NiPt2Pd (P4/mmm)

NiPt2Pd was modelled from CoPt2Pd (P4/mmm) by replacing Co by Ni.

How was it computed?
Our DFT code relaxed the cell in r2SCAN, with our DFT code's soft PAW datasets, plane waves to 500 eV, Gaussian smearing of 0.1 eV. A copy was also relaxed with the hybrid HSE06 (our DFT code) and PBEsol (our DFT code).

Computing times, on virtual CPUs of a shared AMD EPYC server
Method | k-points | One run
r2SCAN (our DFT code) | 14×14×5 | 62 s on 1 CPU
r2SCAN (VASP) | 14×14×5 | not given
PBEsol (our DFT code) | 14×14×5 | 40 s on 1 CPU
r2SCAN+SOC (VASP) | 14×14×5 | not given
r2SCAN+rVV10 (our DFT code) | 14×14×5 | 50 s on 1 CPU
r2SCAN-L (VASP) | 14×14×5 | not given
HSE06 (our DFT code) | 11×11×4 | 46 s on 6 CPUs
PBEsol+DMFT (w2dynamics) | 22×22×8 | not given
One run is the wall time to compute the 4-atom cell from scratch, at fixed geometry with those k-points, plus any analysis of its bands, orbitals and charges, which differs between methods. DMFT's k-points and times are for primitive cells, which can have fewer atoms, and one run covers its bands and all the iterations of its loop.

r2SCAN tends to overstate a metal's moments. HSE06 tends to make a metal's bands too wide and its moments too large, so a GGA is often nearer to measurement. The density of states is a broadened average over interpolated bands, and can be 20% or more from the value at the Fermi level itself. Bulk NiPt2Pd was computed with parallel spins. At its relaxed geometry under PBEsol, the lower of two antiparallel starts ends within 15 meV per magnetic atom, so the true order is left open. That test may not hold for r2SCAN, which finds much larger moments.

Where are the atoms?
The crystal is tetragonal (P4/mmm). Its primitive cell in extended XYZ format, in Å:
4
Lattice="2.7376 0 0 0 2.7376 0 0 0 7.5399" pbc="T T T"
Ni 0 0 0
Pd 0 0 3.77
Pt 1.369 1.369 1.729
Pt 1.369 1.369 5.811

What does the calculation predict?
Property | r2SCAN | HSE06 | PBEsol
Formation energy (eV/atom) | −0.125 | −0.246 | −0.071
Spin moment per atom (μB) | 0.50 | 0.53 | 0.42
Volume per atom (Å³) | 14.13 | 14.28 | 13.81
Bulk modulus (GPa) | n/a | n/a | 245
Density of states at E_F (states/eV per atom) | 0.76 | 0.56 | 1.40

It has no band gap in r2SCAN, and the states at the Fermi level are mainly Pt d, Ni d and Pd d. It has none in HSE06 either. LDA in the program VASP disagrees on the spin moment per atom, giving 0.00 μB. Dynamical mean-field theory (PBEsol+DMFT in w2dynamics; U = 8.5 eV and J = 0.93 eV on Ni d; U = 5.1 eV and J = 0.7 eV on Pd d) describes the paramagnet at 600 K. Such results depend on U and J. The paramagnet is a Fermi liquid. It has a mass enhancement of 1.4 and no large unscreened d moment.

What is known of its stability?
At 0 K, r2SCAN finds no imaginary vibration at the zone centre.